Relaxed structures: Pd4AuIn

Biaxial strain was applied to Pd4AuIn in the (001) plane. Positive strain is tensile. Indices refer to the conventional cell of the ordered crystal (C2/m). The atoms and the rest of the lattice relaxed, so that the only stress is the imposed one.

Pd4AuIn (C2/m), relaxed in PBEsol (VASP):
{"group": "C2/m", "cell": {"a": 8.848, "b": 3.923, "c": 5.701, "beta": 108.29}, "sites": [["Au", "2a", 0, 0, 0], ["In", "2c", 0, 0, 0.5], ["Pd", "4i", 0.1657, 0.5, 0.3324], ["Pd", "4i", 0.1681, 0.5, 0.834]]}

Pd4AuIn (C2/m), -1.6% biaxial strain in the (001) plane, relaxed in r2SCAN (VASP):
{"group": "C2/m", "cell": {"a": 8.788, "b": 3.887, "c": 5.87, "beta": 107.27}, "sites": [["Au", "2a", 0, 0, 0], ["In", "2c", 0, 0, 0.5], ["Pd", "4i", 0.1648, 0.5, 0.3332], ["Pd", "4i", 0.1675, 0.5, 0.8325]]}

Pd4AuIn (C2/m), -1.6% biaxial strain in the (001) plane, relaxed in PBEsol (VASP):
{"group": "C2/m", "cell": {"a": 8.706, "b": 3.86, "c": 5.793, "beta": 107.22}, "sites": [["Au", "2a", 0, 0, 0], ["In", "2c", 0, 0, 0.5], ["Pd", "4i", 0.165, 0.5, 0.3325], ["Pd", "4i", 0.1682, 0.5, 0.8339]]}

Pd4AuIn (C2/m), -0.8% biaxial strain in the (001) plane, relaxed in r2SCAN (VASP):
{"group": "C2/m", "cell": {"a": 8.859, "b": 3.919, "c": 5.819, "beta": 107.77}, "sites": [["Au", "2a", 0, 0, 0], ["In", "2c", 0, 0, 0.5], ["Pd", "4i", 0.1651, 0.5, 0.3331], ["Pd", "4i", 0.1674, 0.5, 0.8326]]}

Pd4AuIn (C2/m), -0.8% biaxial strain in the (001) plane, relaxed in PBEsol (VASP):
{"group": "C2/m", "cell": {"a": 8.777, "b": 3.891, "c": 5.743, "beta": 107.7}, "sites": [["Au", "2a", 0, 0, 0], ["In", "2c", 0, 0, 0.5], ["Pd", "4i", 0.1654, 0.5, 0.3325], ["Pd", "4i", 0.1681, 0.5, 0.834]]}

Pd4AuIn (C2/m), +0.8% biaxial strain in the (001) plane, relaxed in r2SCAN (VASP):
{"group": "C2/m", "cell": {"a": 9.003, "b": 3.982, "c": 5.735, "beta": 109.08}, "sites": [["Au", "2a", 0, 0, 0], ["In", "2c", 0, 0, 0.5], ["Pd", "4i", 0.1659, 0.5, 0.3329], ["Pd", "4i", 0.1672, 0.5, 0.8325]]}

Pd4AuIn (C2/m), +0.8% biaxial strain in the (001) plane, relaxed in PBEsol (VASP):
{"group": "C2/m", "cell": {"a": 8.919, "b": 3.954, "c": 5.665, "beta": 108.99}, "sites": [["Au", "2a", 0, 0, 0], ["In", "2c", 0, 0, 0.5], ["Pd", "4i", 0.1661, 0.5, 0.3323], ["Pd", "4i", 0.168, 0.5, 0.8338]]}

Pd4AuIn (C2/m), +1.6% biaxial strain in the (001) plane, relaxed in r2SCAN (VASP):
{"group": "C2/m", "cell": {"a": 9.074, "b": 4.013, "c": 5.702, "beta": 109.86}, "sites": [["Au", "2a", 0, 0, 0], ["In", "2c", 0, 0, 0.5], ["Pd", "4i", 0.1664, 0.5, 0.3326], ["Pd", "4i", 0.1671, 0.5, 0.8321]]}

Pd4AuIn (C2/m), +1.6% biaxial strain in the (001) plane, relaxed in PBEsol (VASP):
{"group": "C2/m", "cell": {"a": 8.99, "b": 3.986, "c": 5.637, "beta": 109.84}, "sites": [["Au", "2a", 0, 0, 0], ["In", "2c", 0, 0, 0.5], ["Pd", "4i", 0.1665, 0.5, 0.332], ["Pd", "4i", 0.1679, 0.5, 0.8335]]}

Pd4AuIn (C2/m), +1.6% biaxial strain in the (001) plane, other dimensions held, relaxed in r2SCAN (VASP):
{"group": "C2/m", "cell": {"a": 9.074, "b": 4.013, "c": 5.783, "beta": 108.64}, "sites": [["Au", "2a", 0, 0, 0], ["In", "2c", 0, 0, 0.5], ["Pd", "4i", 0.1656, 0.5, 0.3329], ["Pd", "4i", 0.1672, 0.5, 0.8324]]}

Pd4AuIn (C2/m), +1.6% biaxial strain in the (001) plane, other dimensions held, relaxed in PBEsol (VASP):
{"group": "C2/m", "cell": {"a": 8.989, "b": 3.986, "c": 5.71, "beta": 108.56}, "sites": [["Au", "2a", 0, 0, 0], ["In", "2c", 0, 0, 0.5], ["Pd", "4i", 0.1658, 0.5, 0.3322], ["Pd", "4i", 0.1682, 0.5, 0.834]]}
